Crystal record: ScBi3Fe2O9 (C2/m)

The starting structure is that of BiFeO3 (R-3m), with 1/3 of the Fe replaced by Sc in one ordered arrangement.

Method
Our DFT code relaxed the cell in PBEsol, with our DFT code's soft PAW datasets, plane waves to 420 eV, Gaussian smearing of 0.1 eV. A copy was also relaxed with the machine-learned potential MACE-MPA-0.

Computing times, on virtual CPUs of a shared AMD EPYC server
Method | k-points | One run
PBEsol (our DFT code) | 6×6×8 | 1.7 min on 2 CPUs
r2SCAN (VASP) | 6×6×8 | not given
HSE06 (our DFT code) | 6×6×8 | 81 s on 16 CPUs
MACE-MPA-0 | n/a | under 1 s on 1 CPU
One run is the wall time to compute the 15-atom cell from scratch, at fixed geometry with those k-points, plus any analysis of its bands, orbitals and charges, which differs between methods.

A machine-learned potential finds that this structure, once disturbed, distorts and gains at least 131 meV per atom. PBEsol often misses the gap of magnetic compounds like this one. The density of states is a broadened average over interpolated bands, and can be 20% or more from the value at the Fermi level itself. Bulk ScBi3Fe2O9 was computed with parallel spins. At its relaxed geometry under PBEsol, one antiparallel start ends about 200 meV per magnetic atom higher, and no other order was tried. A review of the runs doubts the volume per atom, band gap and spin moment per atom from HSE06 (our DFT code), as this method may have relaxed the cell to another structure than the given one.

Structure
The crystal is monoclinic (C2/m). Its primitive cell in fractional coordinates:
a, b, c = 8.597, 8.597, 4.02 Å; α, β, γ = 88.54°, 88.54°, 37.14°
O 0.6635 0.6635 0.0211
O 0 0.5 0.5
O 0.5 0 0.5
O 0 0 0
O 0.3472 0.8292 0.5491
O 0.8292 0.3472 0.5491
O 0.3365 0.3365 0.9789
O 0.6528 0.1708 0.4509
O 0.1708 0.6528 0.4509
Sc 0 0 0.5
Fe 0.6701 0.6701 0.5079
Fe 0.3299 0.3299 0.4921
Bi 0.8331 0.8331 0.1208
Bi 0.1669 0.1669 0.8792
Bi 0.5 0.5 0

Stability
At 0 K, MACE-MPA-0 finds it unstable, with imaginary vibration at the zone centre (down to 168i cm⁻¹).

Properties
Property | PBEsol | MACE-MPA-0
Formation energy (eV/atom) | −1.493 | n/a
Spin moment per atom (μB) | 0.38 | n/a
Volume per atom (Å³) | 11.95 | 13.58
Density of states within 0.4 eV of E_F (states/eV per atom) | 0.44 | n/a

It has no band gap in PBEsol, and the states at the Fermi level are mainly Fe d. The hybrid HSE06 in our DFT code disagrees on the spin moment per atom, giving 0.67 μB. PBEsol+DMFT in the program w2dynamics has no result, as its Monte Carlo chains stayed in different states.